NaAlW2O8 (P-3m1)

This crystal was derived from InAlW2O8 (P-3m1) by replacing In by Na.

The geometry is from HSE06 (VASP, 520 eV cutoff) under symmetry constraints. Values from r2SCAN (VASP) and the machine-learned potential MACE-MPA-0 follow a separate relaxation.

Computing times, on virtual CPUs of a shared Intel Xeon server
Method | k-points | One run
HSE06 (VASP) | 2×2×2 | not given
r2SCAN (VASP) | 5×5×4 | not given
rSCAN (GPAW) | 5×5×4 | 7.5 min on 6 CPUs
PBEsol0 (VASP) | 3×3×2 | not given
HSE06+BSE (VASP) | 4×4×3 | not given
MACE-MPA-0 | n/a | under 1 s on 1 CPU
One run is the wall time to compute the 12-atom cell from scratch, at fixed geometry with those k-points, plus any analysis of its bands, orbitals and charges, which differs between methods. Semilocal runs correct the energies, forces and stresses of HSE06 (VASP) for a coarse k-mesh, and a single run's time leaves them out. The time of a method with +BSE in its name includes its semilocal bands and screening, but not the run whose gap it borrows.

Spin-orbit coupling is left out of the properties listed below, though the crystal holds W. Optical values are for the mean permittivity over polarisations, from direct transitions, broadened by 0.1 eV or more, and lack excitons, local fields and phonons. They have a k-mesh of their own (8×8×6), which can leave them a few per cent off. For HSE06 they come from its own bands, often on a coarser mesh. The onset of absorption is not the band gap. In tests on known crystals, it was typically 23% too low in PBEsol and 8% too low in r2SCAN, but 9% too high with the hybrid HSE06. In tests on transparent crystals, the index at 589 nm was typically 11% too high in PBEsol and 6% too high in r2SCAN, and 3 or 4% off with the hybrid HSE06. The HSE06 k-mesh is coarse, which can put its gap about 0.1 eV off.

The crystal is trigonal (P-3m1). Its primitive cell in POSCAR format:
NaAlW2O8
1.0
5.5705 0 0
-2.7853 4.8242 0
0 0 6.378
O Al Na W
8 1 1 2
Direct
0.3333 0.6667 0.9661
0.6667 0.3333 0.0339
0.157 0.843 0.3239
0.843 0.157 0.6761
0.157 0.314 0.3239
0.843 0.686 0.6761
0.686 0.843 0.3239
0.314 0.157 0.6761
0 0 0.5
0 0 0
0.3333 0.6667 0.2382
0.6667 0.3333 0.7618

Na has 6 O at 2.56 Å; Al has 6 O at 1.89 Å; W has 4 O at 1.74 to 1.79 Å.

Band gap (eV): HSE06 gives 6.22, r2SCAN gives 4.97
Formation energy (eV/atom): HSE06 gives −2.352, r2SCAN gives −2.521
Volume per atom (Å³): HSE06 gives 14.28, r2SCAN gives 13.95, MACE-MPA-0 gives 15.33
Onset of strong absorption (10 per μm), in eV: HSE06 gives 6.45, r2SCAN gives 5.19
Reflectance at 589 nm (%): HSE06 gives 8.2, r2SCAN gives 10.5
Refractive index at 589 nm: HSE06 gives 1.81, r2SCAN gives 1.96

In HSE06 the gap is indirect; the valence edge is mainly O p. Excitons were added by the Bethe-Salpeter equation (HSE06+BSE, in VASP), on r2SCAN bands moved rigidly to the gap of HSE06. In tests, such excitons' binding energies lay 10 to 90% above those of published calculations. The ions are held still. In a polar crystal their screening weakens the real binding, at times severalfold if it is well under 1 eV. The equation's k-mesh and limited bands can put its refractive index 5% off, or 10% near the absorption edge. HSE06's gap is often 1 to 3 eV too narrow in a wide-gap crystal, and about 1 eV in a thin film, which puts the excitons too low by as much, and an index up to 15% too high. In HSE06+BSE, the lowest direct exciton's binding energy is 2.63 eV, the lowest bright exciton's energy is 3.76 eV and the mean refractive index at 589 nm is 1.81. The binding energy counts from the smallest direct gap, and that exciton is dark or weak.

At 0 K, PBEsol in the program VASP finds no imaginary vibration at the zone centre, though MACE-MPA-0 finds a vibration that is very soft or unstable.